Relaxed structures: InBiS

In InBiS, a fraction x of the In atoms was replaced by Ga. Every composition used one cell of 12 atoms with 4 of these sites, and the atoms and the lattice relaxed.

InBiS (started in C2/m), relaxed in BEEF-vdW (VASP):
{"group": "P-1", "cell": {"a": 4.16, "b": 6.836, "c": 8.265, "alpha": 113.94, "beta": 90.01, "gamma": 107.69}, "sites": [["Bi", "2i", 0.1543, 0.3084, 0.4351], ["In", "2i", 0.179, 0.3577, 0.0996], ["S", "2i", 0.3834, 0.7671, 0.1128]]}

InBiS (C2/m), relaxed in LDA (CP2K):
{"group": "C2/m", "cell": {"a": 12.412, "b": 4.064, "c": 7.572, "beta": 118.67}, "sites": [["Bi", "4i", 0.1498, 0, 0.4412], ["In", "4i", 0.1636, 0, 0.0785], ["S", "4i", 0.1102, 0.5, 0.8478]]}

In3GaBi4S4 (P1), relaxed in rVV10 (our DFT code):
12
Lattice="6.2319 -2.063 0.0201 2.7567 2.0625 7.0085 -0.0003 -8.2531 0.001" pbc="T T T"
Ga 1.916 -8.26 0.609
In 1.716 -4.117 0.621
S 4.316 -8.255 1.003
S 4.337 -4.122 0.994
Bi 6.647 -2.07 2.953
Bi 6.51 -6.188 3.163
Bi 2.463 -6.174 3.88
Bi 2.474 -2.084 3.887
S 4.567 -4.254 6.144
S 4.574 0.128 6.128
In 7.198 -4.119 6.399
In 7.213 -0.008 6.395

In3GaBi4S4 (P1), relaxed in BEEF-vdW (VASP):
12
Lattice="6.4587 -2.0524 0.1345 2.9856 2.0556 7.4929 -0.0031 -8.2188 0.0003" pbc="T T T"
Ga 2.089 -8.221 0.754
In 1.905 -4.103 0.813
S 4.487 -8.217 0.948
S 4.519 -4.109 0.946
Bi 7.04 -2.051 3.217
Bi 6.878 -6.162 3.449
Bi 2.532 -6.147 4.199
Bi 2.532 -2.072 4.197
S 4.851 -4.224 6.797
In 7.467 -4.1 6.826
In 7.485 -0.007 6.831
S 4.862 0.12 6.79

In3GaBi4S4 (P1), relaxed in HSE06+D3(BJ) (our DFT code):
12
Lattice="6.0792 -2.0067 0.0097 2.6821 2.0061 6.6238 -0.0003 -8.0276 0.001" pbc="T T T"
In 1.657 -4.001 0.542
Ga 1.852 -8.038 0.559
S 4.182 -8.033 1.006
S 4.198 -4.007 0.984
Bi 6.459 -2.017 2.821
Bi 6.335 -6.015 2.998
Bi 2.409 -6.002 3.63
Bi 2.426 -2.029 3.649
S 4.486 0.125 5.728
S 4.476 -4.138 5.753
In 7.031 -4.011 6.073
In 7.053 -0.003 6.063

InGaBi2S2 (Cm), relaxed in rVV10 (our DFT code):
{"group": "Cm", "cell": {"a": 12.215, "b": 4.065, "c": 7.803, "beta": 114.67}, "sites": [["Bi", "2a", 0.1452, 0, 0.4506], ["Bi", "2a", 0.352, 0.5, 0.5736], ["Ga", "2a", 0.3239, 0.5, 0.9056], ["In", "2a", 0.1722, 0, 0.0987], ["S", "2a", 0.1165, 0.5, 0.8666], ["S", "2a", 0.3902, 0, 0.1048]]}

InGaBi2S2 (started in Cm), relaxed in BEEF-vdW (VASP):
12
Lattice="6.3819 -2.0245 0.1889 3.0152 2.0283 7.4744 -0.0031 -8.1075 -0.0005" pbc="T T T"
Ga 2.015 -8.104 0.809
Ga 2.017 -4.05 0.809
S 4.408 -8.106 0.991
S 4.41 -4.053 0.991
Bi 6.917 -6.079 3.325
Bi 6.919 -2.025 3.326
Bi 2.576 -6.082 4.15
Bi 2.577 -2.028 4.15
In 7.44 -4.051 6.828
In 7.442 0.002 6.828
S 4.821 -4.05 6.885
S 4.823 0.004 6.886

InGaBi2S2 (Cm), relaxed in HSE06+D3(BJ) (our DFT code):
{"group": "Cm", "cell": {"a": 11.889, "b": 3.938, "c": 7.452, "beta": 114.57}, "sites": [["Bi", "2a", 0.146, 0, 0.4573], ["Bi", "2a", 0.3526, 0.5, 0.5681], ["Ga", "2a", 0.3251, 0.5, 0.9064], ["In", "2a", 0.1701, 0, 0.0977], ["S", "2a", 0.1163, 0.5, 0.8616], ["S", "2a", 0.39, 0, 0.109]]}

InGaBi2S2 (Cm), relaxed in LDA (CP2K):
{"group": "Cm", "cell": {"a": 11.894, "b": 3.948, "c": 7.565, "beta": 114.7}, "sites": [["Bi", "2a", 0.1462, 0, 0.4521], ["Bi", "2a", 0.3515, 0.5, 0.5733], ["Ga", "2a", 0.3231, 0.5, 0.9046], ["In", "2a", 0.173, 0, 0.0999], ["S", "2a", 0.1157, 0.5, 0.8662], ["S", "2a", 0.3904, 0, 0.1039]]}

InGa3Bi4S4 (P1), relaxed in rVV10 (our DFT code):
12
Lattice="6.0705 -2.0119 0.1373 2.8129 2.0127 7.0916 -0.0011 -8.0507 0.0001" pbc="T T T"
Ga 1.838 -8.03 0.715
Ga 1.843 -4.047 0.715
S 4.252 -3.926 0.941
S 4.251 -8.152 0.952
Bi 6.441 -6.023 3.175
Bi 6.461 -2.022 3.183
Bi 2.563 -2.018 3.837
Bi 2.412 -6.028 4.098
S 4.537 -4.029 6.372
S 4.549 0.003 6.381
In 7.181 -4.032 6.469
Ga 6.966 0.005 6.537

InGa3Bi4S4 (P1), relaxed in BEEF-vdW (VASP):
12
Lattice="6.3903 -2.0038 0.2746 3.1148 2.0051 7.4417 -0.0016 -8.0197 0.0001" pbc="T T T"
Ga 2.039 -7.996 0.833
Ga 2.048 -4.033 0.837
S 4.435 -8.118 0.955
S 4.441 -3.913 0.954
Bi 6.956 -5.996 3.437
Bi 6.956 -2.017 3.434
Bi 2.694 -2.002 4.055
Bi 2.513 -6.013 4.331
In 7.598 -4.012 6.822
S 4.978 -4.009 6.854
S 4.984 -0.001 6.871
Ga 7.38 -0.002 6.915

InGa3Bi4S4 (P1), relaxed in HSE06+D3(BJ) (our DFT code):
12
Lattice="5.9041 -1.9487 0.163 2.774 1.9505 6.808 -0.002 -7.8009 0.0002" pbc="T T T"
Ga 1.778 -7.782 0.695
Ga 1.789 -3.918 0.695
S 4.136 -3.807 0.945
S 4.129 -7.895 0.96
Bi 6.257 -5.835 3.11
Bi 6.28 -1.959 3.123
Bi 2.521 -1.958 3.652
Bi 2.387 -5.84 3.891
S 4.454 -3.903 6.108
S 4.469 0.004 6.114
In 7.03 -3.908 6.239
Ga 6.827 0.007 6.295

GaBiS (C2/m), relaxed in r2SCAN+D3(BJ) (our DFT code):
{"group": "C2/m", "cell": {"a": 12.082, "b": 3.891, "c": 7.439, "beta": 111.73}, "sites": [["Bi", "4i", 0.1493, 0, 0.4387], ["Ga", "4i", 0.1829, 0, 0.1018], ["S", "4i", 0.1214, 0.5, 0.899]]}

GaBiS (C2/m), relaxed in rVV10 (our DFT code):
{"group": "C2/m", "cell": {"a": 12.046, "b": 3.977, "c": 7.578, "beta": 112.97}, "sites": [["Bi", "4i", 0.1455, 0, 0.4357], ["Ga", "4i", 0.1793, 0, 0.0982], ["S", "4i", 0.1171, 0.5, 0.8913]]}

GaBiS (started in C2/m), relaxed in HSE06+D3(BJ) (our DFT code):
{"group": "P-1", "cell": {"a": 3.855, "b": 6.179, "c": 7.236, "alpha": 111.67, "beta": 90.01, "gamma": 108.15}, "sites": [["Bi", "2i", 0.1462, 0.2918, 0.4426], ["Ga", "2i", 0.1785, 0.3569, 0.0986], ["S", "2i", 0.3828, 0.7657, 0.1124]]}

GaBiS (started in C2/m), relaxed in LDA (CP2K):
{"group": "P-1", "cell": {"a": 3.863, "b": 6.189, "c": 7.321, "alpha": 111.77, "beta": 90.01, "gamma": 108.15}, "sites": [["Bi", "2i", 0.1467, 0.2932, 0.4376], ["Ga", "2i", 0.1803, 0.3601, 0.099], ["S", "2i", 0.3828, 0.766, 0.1089]]}
